Computed properties of Sr5MgSe4S2 (C2/m)

This crystal was built from Ca5MgS6 (C2/m) by replacing Ca by Sr, then replacing 66.7% of the S by Se in an ordered pattern.

How was it computed?
Structure relaxed by r2SCAN in our DFT code. Also run on that structure: G0W0@r2SCAN (VASP). Relaxed separately: PBEsol (our DFT code).

Computing times, on virtual CPUs of a shared AMD EPYC server
Method | k-points | One run
r2SCAN (our DFT code) | 5×5×4 | 91 s on 1 CPU
PBEsol (our DFT code) | 5×5×4 | 75 s on 1 CPU
r2SCAN+D4 (our DFT code) | 5×5×4 | 55 s on 1 CPU
MVS (VASP) | 5×5×4 | not given
HSE06 (VASP) | 3×3×2 | not given
HISS (our DFT code) | 3×3×2 | 65 s on 2 CPUs
G0W0@r2SCAN (VASP) | 2×2×2 | not given
evGW@r2SCAN (VASP) | 2×2×2 | not given
One run is the wall time to compute the 12-atom cell from scratch, at fixed geometry with those k-points, plus any analysis of its bands, orbitals and charges, which differs between methods.

The G0W0@r2SCAN gap is rough, as its basis and k-mesh aren't fully converged. The formation energy's elemental references include the S8 molecule.

What does the calculation predict?
Property | r2SCAN | G0W0@r2SCAN | PBEsol
Band gap (eV) | 2.82 | 3.96 | 2.19
Formation energy (eV/atom) | −2.210 | n/a | −1.940
Volume per atom (Å³) | 28.16 | n/a | 27.22
Bulk modulus (GPa) | n/a | n/a | 49
Harmonic-mean hole mass (m_e) | 0.49 | n/a | 0.43
Long-wavelength refractive index | 2.18 | n/a | 2.33

In r2SCAN the gap is indirect; the valence edge is mainly Se p and S p; the conduction edge is mainly Sr d. evGW@r2SCAN tends to overestimate gaps. The self-consistent evGW@r2SCAN in the program VASP gives a band gap of 4.11 eV.

What is known of its stability?
At 0 K, r2SCAN finds it unstable, with imaginary vibration at the zone centre (down to 81i cm⁻¹).

Where are the atoms?
Monoclinic, C2/m (No. 12), with a = 7.480 Å, b = 12.884 Å, c = 7.474 Å, β = 110.2°
Mg 2d (0, 1/2, 1/2)
S 4i (0.740, 0, 0.256)
Se 8j (0.265, 0.1583, 0.263)
Sr 2a (0, 0, 0), 4g (0, 0.3375, 0), 4h (0, 0.1597, 1/2)

Sr has 2 S at 2.98 to 3.16 and 4 Se at 3.04 to 3.23 Å; Mg has 2 S at 2.97 and 4 Se at 2.87 Å.